Relaxed structures from a DFT study of interstitial Na in GaN (P63mc)

They can include metastable forms and reference structures, such as a clean host or a free molecule. Learned potentials proposed many of the starting structures, and made any amorphous part.

A periodic cell (Ga36N36Na, charge +1), relaxed in r2SCAN:
73
Lattice="9.5516 0 0 4.7758 8.2719 0 0 0 10.3689" pbc="T T T"
N 9.549 1.817 1.944
N 3.251 1.875 1.872
N 6.295 1.878 1.871
N 4.775 4.51 1.872
N 7.955 4.59 1.926
N 11.145 4.59 1.926
N 6.352 7.359 1.945
N 9.55 7.354 1.926
N 12.748 7.358 1.945
Ga 1.738 0.999 2.473
Ga 7.81 1.002 2.472
Ga 4.774 6.261 2.473
Ga 4.774 0.909 2.569
Ga 3.175 3.677 2.569
Ga 6.373 3.678 2.57
Ga 9.55 3.675 2.566
Ga 7.961 6.428 2.567
Ga 11.139 6.429 2.567
Na 14.325 8.271 3.503
N 1.619 0.933 4.512
N 4.777 0.919 4.515
N 7.933 0.935 4.514
N 3.185 3.676 4.515
N 6.37 3.676 4.514
N 9.553 3.692 4.517
N 4.777 6.401 4.515
N 7.975 6.426 4.517
N 11.132 6.426 4.517
Ga 3.197 1.845 5.171
Ga 6.356 1.845 5.172
Ga 9.552 1.903 5.212
Ga 4.777 4.581 5.172
Ga 7.962 4.596 5.162
Ga 11.144 4.596 5.162
Ga 6.425 7.32 5.213
Ga 12.681 7.321 5.214
Ga 9.553 7.352 5.162
N 3.18 1.834 7.114
N 6.364 1.834 7.115
N 9.548 1.838 7.136
N 4.773 4.591 7.115
N 7.96 4.593 7.109
N 11.137 4.593 7.109
N 6.368 7.346 7.137
N 9.549 7.345 7.109
N 12.729 7.347 7.137
Ga 4.772 0.908 7.738
Ga 3.175 3.676 7.739
Ga 6.37 3.676 7.739
Ga 1.592 0.917 7.763
Ga 7.953 0.918 7.763
Ga 9.549 3.683 7.765
Ga 4.773 6.425 7.763
Ga 7.966 6.424 7.765
Ga 11.132 6.425 7.765
N 1.597 0.921 9.716
N 4.778 0.91 9.682
N 7.96 0.921 9.716
N 3.179 3.681 9.682
N 6.378 3.682 9.682
N 9.554 3.678 9.713
N 4.779 6.432 9.716
N 7.963 6.433 9.713
N 11.145 6.434 9.713
Ga 3.204 1.849 10.29
Ga 6.351 1.849 10.289
Ga 9.554 1.842 10.343
Ga 4.778 4.575 10.289
Ga 7.961 4.596 10.34
Ga 11.147 4.596 10.341
Ga 6.373 7.352 10.343
Ga 9.554 7.354 10.341
Ga 12.736 7.352 10.343

A periodic cell (Ga70N70Na, charge +1), relaxed in r2SCAN:
141
Lattice="9.5516 5.5146 -5.1844 3.1839 11.0292 5.1844 11.1435 -2.7573 5.1844" pbc="T T T"
N 7.976 4.604 -3.214
N 11.129 4.605 -3.213
N 9.553 7.334 -3.213
Ga 9.553 3.486 -2.694
Ga 7.795 6.529 -2.694
Ga 11.31 6.528 -2.692
Ga 6.367 3.676 -2.594
Na 9.551 5.514 -1.665
N 9.551 3.639 -0.651
N 15.912 3.672 -0.653
N 11.138 11.941 -0.653
N 1.6 0.922 -0.624
N 6.348 3.663 -0.641
N 12.752 3.662 -0.64
N 7.928 6.449 -0.65
N 11.175 6.449 -0.649
N 14.336 6.434 -0.643
N 9.55 9.21 -0.64
N 12.741 9.195 -0.643
Ga 6.371 1.824 -0.005
Ga 9.557 1.814 0.008
Ga 12.742 1.825 0.001
Ga 3.212 1.854 -0.048
Ga 4.766 4.604 -0.006
Ga 7.9 4.56 0.049
Ga 14.333 4.597 -0.002
Ga 17.488 4.611 -0.048
Ga 6.35 7.368 0.008
Ga 9.55 7.419 0.05
Ga 12.755 7.362 0.009
Ga 15.923 7.358 0.001
Ga 7.953 10.121 0.001
Ga 11.149 10.113 -0.002
Ga 14.335 10.109 0.001
Ga 12.739 12.838 -0.048
Ga 11.201 4.559 0.05
N 4.771 -0.915 1.949
N 6.391 1.842 1.944
N 15.925 1.845 1.949
N 3.285 1.896 1.905
N 1.594 4.589 1.949
N 4.791 4.612 1.944
N 14.303 4.601 1.949
N 17.413 4.654 1.905
N 11.137 10.086 1.949
N 12.737 12.753 1.905
N 9.561 12.868 1.95
N 9.562 1.835 1.954
N 12.735 1.837 1.952
N 7.957 4.593 1.97
N 11.141 4.593 1.972
N 19.102 7.35 1.955
N 6.37 7.363 1.954
N 9.548 7.351 1.971
N 12.735 7.352 1.956
N 15.906 7.364 1.951
N 7.959 10.11 1.952
N 14.33 10.092 1.951
N 17.51 10.109 1.954
N 15.917 12.867 1.955
Ga 4.824 0.916 2.593
Ga 7.972 0.92 2.587
Ga 11.149 0.914 2.597
Ga 14.33 0.922 2.582
Ga 3.205 3.719 2.593
Ga 6.363 3.673 2.602
Ga 9.55 3.667 2.601
Ga 12.733 3.668 2.606
Ga 15.873 3.677 2.593
Ga 4.783 6.443 2.587
Ga 7.951 6.436 2.601
Ga 11.149 6.436 2.602
Ga 14.323 6.436 2.598
Ga 20.695 6.436 2.592
Ga 17.491 6.475 2.596
Ga 6.367 9.197 2.597
Ga 9.544 9.192 2.606
Ga 12.736 9.185 2.598
Ga 15.921 9.191 2.598
Ga 19.104 9.194 2.594
Ga 7.964 11.948 2.582
Ga 11.122 11.907 2.593
Ga 14.353 11.909 2.596
Ga 17.515 11.946 2.594
Ga 15.922 14.703 2.592
N 7.961 0.931 4.534
N 11.143 0.915 4.549
N 14.327 0.931 4.531
N 6.37 3.675 4.546
N 9.551 3.674 4.548
N 15.913 3.683 4.541
N 4.788 6.426 4.534
N 7.959 6.432 4.548
N 11.145 6.433 4.548
N 14.327 6.434 4.549
N 17.507 6.441 4.545
N 6.366 9.19 4.549
N 12.737 9.187 4.549
N 19.106 9.195 4.547
N 7.971 11.939 4.531
N 11.148 11.937 4.541
N 14.333 11.938 4.544
N 17.518 11.945 4.547
N 20.7 11.949 4.548
N 9.548 -1.836 4.56
N 12.734 3.674 4.552
N 3.186 9.184 4.56
N 9.55 9.188 4.552
N 15.922 9.191 4.55
Ga 11.145 -0.917 5.186
Ga 9.552 1.838 5.185
Ga 12.733 1.836 5.181
Ga 7.96 4.595 5.187
Ga 11.141 4.596 5.186
Ga 14.321 4.601 5.19
Ga 9.552 7.348 5.186
Ga 6.369 7.352 5.185
Ga 12.736 7.352 5.191
Ga 15.914 7.357 5.192
Ga 4.779 10.108 5.186
Ga 7.958 10.107 5.181
Ga 11.146 10.1 5.19
Ga 14.329 10.102 5.192
Ga 17.513 10.11 5.185
Ga 20.699 10.111 5.18
Ga 19.107 12.868 5.18
Ga 22.286 12.865 5.185
N 11.141 4.596 7.136
N 14.326 4.596 7.143
N 9.552 7.349 7.136
N 12.736 7.352 7.145
N 15.917 7.354 7.146
N 11.144 10.108 7.142
N 14.328 10.107 7.146
N 17.513 10.11 7.14
Ga 12.729 3.675 7.767
Ga 11.143 6.433 7.778
Ga 14.326 6.434 7.781
Ga 9.548 9.185 7.766
Ga 12.736 9.188 7.782
Ga 15.921 9.191 7.782

A periodic cell (Ga36N36Na, charge +1), relaxed in HSE06:
73
Lattice="9.5516 0 0 4.7758 8.2719 0 0 0 10.3689" pbc="T T T"
N 9.549 1.818 1.944
N 3.25 1.874 1.871
N 6.294 1.876 1.871
N 4.773 4.509 1.871
N 7.954 4.59 1.931
N 11.143 4.59 1.931
N 6.351 7.357 1.943
N 9.549 7.351 1.931
N 12.748 7.358 1.945
Ga 1.735 0.998 2.466
Ga 7.811 1.002 2.467
Ga 4.774 6.259 2.468
Ga 4.772 0.908 2.569
Ga 3.174 3.676 2.569
Ga 6.372 3.676 2.57
Ga 9.549 3.673 2.568
Ga 7.957 6.43 2.568
Ga 11.142 6.43 2.568
Na 4.775 8.271 3.507
N 1.617 0.933 4.511
N 4.778 0.921 4.515
N 7.937 0.935 4.513
N 3.187 3.676 4.515
N 6.369 3.676 4.515
N 9.554 3.693 4.521
N 4.778 6.404 4.513
N 7.976 6.426 4.52
N 11.133 6.427 4.521
Ga 3.194 1.843 5.168
Ga 6.36 1.844 5.169
Ga 9.553 1.905 5.215
Ga 4.777 4.585 5.169
Ga 7.961 4.596 5.163
Ga 11.147 4.596 5.163
Ga 6.426 7.32 5.213
Ga 12.682 7.321 5.214
Ga 9.554 7.354 5.163
N 3.18 1.833 7.112
N 6.365 1.833 7.113
N 9.548 1.839 7.138
N 4.773 4.592 7.113
N 7.96 4.593 7.112
N 11.137 4.594 7.112
N 6.369 7.346 7.136
N 9.549 7.344 7.112
N 12.728 7.346 7.138
Ga 4.772 0.91 7.735
Ga 3.176 3.675 7.735
Ga 6.369 3.675 7.736
Ga 1.593 0.917 7.76
Ga 7.952 0.918 7.76
Ga 9.549 3.683 7.767
Ga 4.773 6.425 7.76
Ga 7.966 6.425 7.767
Ga 11.131 6.425 7.767
N 1.596 0.921 9.715
N 4.779 0.909 9.681
N 7.961 0.921 9.716
N 3.178 3.683 9.681
N 6.38 3.683 9.681
N 9.554 3.679 9.716
N 4.779 6.432 9.715
N 7.964 6.434 9.716
N 11.146 6.434 9.716
Ga 3.204 1.849 10.286
Ga 6.352 1.85 10.286
Ga 9.554 1.842 10.343
Ga 4.778 4.575 10.286
Ga 7.962 4.597 10.344
Ga 11.146 4.597 10.344
Ga 6.373 7.352 10.341
Ga 9.554 7.353 10.343
Ga 12.736 7.353 10.343

A periodic cell (Ga36N36Na, net moment 1 μB), relaxed in HSE06:
73
Lattice="9.5516 0 0 4.7758 8.2719 0 0 0 10.3689" pbc="T T T"
N 9.55 1.819 1.944
N 3.254 1.877 1.87
N 6.294 1.879 1.869
N 4.775 4.508 1.869
N 7.956 4.591 1.93
N 11.145 4.591 1.929
N 6.353 7.359 1.946
N 9.55 7.354 1.929
N 12.749 7.358 1.945
Ga 1.74 1.001 2.469
Ga 7.809 1.004 2.467
Ga 4.775 6.258 2.469
Ga 4.775 0.911 2.568
Ga 3.176 3.676 2.569
Ga 6.372 3.677 2.569
Ga 9.551 3.674 2.569
Ga 7.96 6.429 2.569
Ga 11.141 6.43 2.569
Na 14.325 8.271 3.503
N 1.618 0.932 4.511
N 4.776 0.918 4.515
N 7.933 0.934 4.511
N 3.184 3.676 4.516
N 6.368 3.676 4.516
N 9.552 3.692 4.521
N 4.776 6.401 4.512
N 7.974 6.425 4.521
N 11.131 6.425 4.521
Ga 3.196 1.844 5.169
Ga 6.357 1.844 5.169
Ga 9.552 1.902 5.213
Ga 4.776 4.582 5.17
Ga 7.961 4.595 5.163
Ga 11.144 4.595 5.163
Ga 6.423 7.319 5.214
Ga 12.681 7.32 5.214
Ga 9.553 7.351 5.163
N 3.181 1.835 7.113
N 6.367 1.835 7.113
N 9.55 1.841 7.138
N 4.774 4.594 7.114
N 7.963 4.595 7.111
N 11.137 4.595 7.112
N 6.371 7.346 7.139
N 9.55 7.344 7.111
N 12.729 7.347 7.138
Ga 4.774 0.909 7.733
Ga 3.176 3.677 7.734
Ga 6.372 3.677 7.733
Ga 1.593 0.917 7.761
Ga 7.955 0.917 7.761
Ga 9.55 3.683 7.767
Ga 4.774 6.427 7.762
Ga 7.967 6.425 7.768
Ga 11.133 6.425 7.767
N 1.596 0.92 9.716
N 4.777 0.909 9.677
N 7.958 0.921 9.715
N 3.178 3.681 9.678
N 6.377 3.681 9.677
N 9.553 3.678 9.717
N 4.777 6.431 9.716
N 7.962 6.433 9.717
N 11.143 6.433 9.716
Ga 3.204 1.849 10.289
Ga 6.35 1.849 10.287
Ga 9.553 1.84 10.343
Ga 4.777 4.574 10.288
Ga 7.959 4.594 10.343
Ga 11.147 4.595 10.343
Ga 6.371 7.352 10.344
Ga 9.553 7.355 10.343
Ga 12.735 7.352 10.344

A periodic cell (Ga36N36Na, charge +1), relaxed in DD-RSH-CAM:
73
Lattice="9.5516 0 0 4.7758 8.2719 0 0 0 10.3689" pbc="T T T"
N 9.549 1.818 1.945
N 3.248 1.873 1.872
N 6.295 1.875 1.872
N 4.773 4.51 1.872
N 7.953 4.59 1.933
N 11.143 4.59 1.932
N 6.35 7.357 1.944
N 9.549 7.351 1.932
N 12.749 7.358 1.947
Ga 1.732 0.997 2.465
Ga 7.813 1 2.466
Ga 4.774 6.262 2.467
Ga 4.772 0.908 2.567
Ga 3.175 3.675 2.567
Ga 6.371 3.676 2.569
Ga 9.548 3.673 2.568
Ga 7.957 6.43 2.568
Ga 11.142 6.43 2.568
Na 4.775 8.271 3.504
N 1.613 0.93 4.51
N 4.778 0.921 4.516
N 7.941 0.933 4.511
N 3.187 3.676 4.516
N 6.369 3.677 4.516
N 9.555 3.693 4.522
N 4.779 6.409 4.512
N 7.976 6.427 4.521
N 11.133 6.427 4.522
Ga 3.191 1.842 5.166
Ga 6.363 1.842 5.166
Ga 9.553 1.905 5.215
Ga 4.777 4.588 5.167
Ga 7.961 4.596 5.163
Ga 11.147 4.596 5.163
Ga 6.426 7.32 5.213
Ga 12.682 7.321 5.214
Ga 9.554 7.354 5.162
N 3.179 1.833 7.111
N 6.365 1.833 7.112
N 9.548 1.839 7.139
N 4.772 4.592 7.113
N 7.96 4.593 7.113
N 11.136 4.593 7.113
N 6.369 7.345 7.138
N 9.548 7.344 7.112
N 12.728 7.346 7.139
Ga 4.772 0.91 7.734
Ga 3.176 3.674 7.734
Ga 6.369 3.675 7.735
Ga 1.593 0.917 7.759
Ga 7.952 0.917 7.76
Ga 9.549 3.683 7.767
Ga 4.773 6.425 7.76
Ga 7.966 6.425 7.767
Ga 11.131 6.425 7.767
N 1.597 0.922 9.716
N 4.779 0.91 9.681
N 7.961 0.922 9.717
N 3.178 3.683 9.681
N 6.38 3.683 9.681
N 9.555 3.679 9.717
N 4.779 6.432 9.716
N 7.964 6.434 9.717
N 11.146 6.435 9.717
Ga 3.204 1.849 10.286
Ga 6.352 1.85 10.286
Ga 9.554 1.842 10.342
Ga 4.778 4.575 10.286
Ga 7.962 4.596 10.343
Ga 11.146 4.597 10.343
Ga 6.373 7.353 10.341
Ga 9.554 7.354 10.343
Ga 12.737 7.353 10.343

A periodic cell (Ga36N36Na, net moment 1 μB), relaxed in DD-RSH-CAM:
73
Lattice="9.5516 0 0 4.7758 8.2719 0 0 0 10.3689" pbc="T T T"
N 9.55 1.819 1.945
N 3.251 1.876 1.871
N 6.295 1.878 1.87
N 4.775 4.511 1.871
N 7.955 4.59 1.931
N 11.146 4.591 1.93
N 6.352 7.359 1.947
N 9.55 7.354 1.93
N 12.749 7.358 1.946
Ga 1.737 1 2.468
Ga 7.812 1.003 2.466
Ga 4.775 6.261 2.468
Ga 4.775 0.912 2.567
Ga 3.177 3.676 2.568
Ga 6.371 3.677 2.568
Ga 9.551 3.674 2.569
Ga 7.961 6.429 2.569
Ga 11.141 6.43 2.569
Na 14.325 8.271 3.5
N 1.614 0.93 4.509
N 4.776 0.918 4.516
N 7.937 0.932 4.51
N 3.184 3.676 4.517
N 6.368 3.676 4.516
N 9.553 3.692 4.522
N 4.776 6.406 4.511
N 7.974 6.425 4.522
N 11.131 6.425 4.522
Ga 3.193 1.842 5.167
Ga 6.359 1.842 5.167
Ga 9.552 1.902 5.212
Ga 4.776 4.585 5.168
Ga 7.961 4.595 5.163
Ga 11.144 4.595 5.163
Ga 6.423 7.319 5.214
Ga 12.681 7.32 5.213
Ga 9.553 7.351 5.162
N 3.18 1.834 7.113
N 6.367 1.834 7.113
N 9.55 1.841 7.139
N 4.774 4.594 7.114
N 7.962 4.595 7.112
N 11.137 4.595 7.113
N 6.371 7.346 7.14
N 9.55 7.344 7.112
N 12.729 7.346 7.139
Ga 4.774 0.909 7.732
Ga 3.176 3.676 7.733
Ga 6.372 3.676 7.732
Ga 1.592 0.917 7.761
Ga 7.956 0.917 7.761
Ga 9.55 3.683 7.767
Ga 4.774 6.428 7.761
Ga 7.967 6.425 7.768
Ga 11.133 6.426 7.767
N 1.597 0.921 9.717
N 4.777 0.91 9.677
N 7.958 0.921 9.716
N 3.178 3.681 9.678
N 6.377 3.681 9.678
N 9.553 3.678 9.718
N 4.778 6.431 9.717
N 7.962 6.433 9.719
N 11.143 6.433 9.718
Ga 3.204 1.849 10.289
Ga 6.35 1.849 10.287
Ga 9.553 1.84 10.343
Ga 4.777 4.574 10.288
Ga 7.958 4.594 10.343
Ga 11.147 4.594 10.342
Ga 6.371 7.352 10.344
Ga 9.553 7.355 10.343
Ga 12.735 7.352 10.343
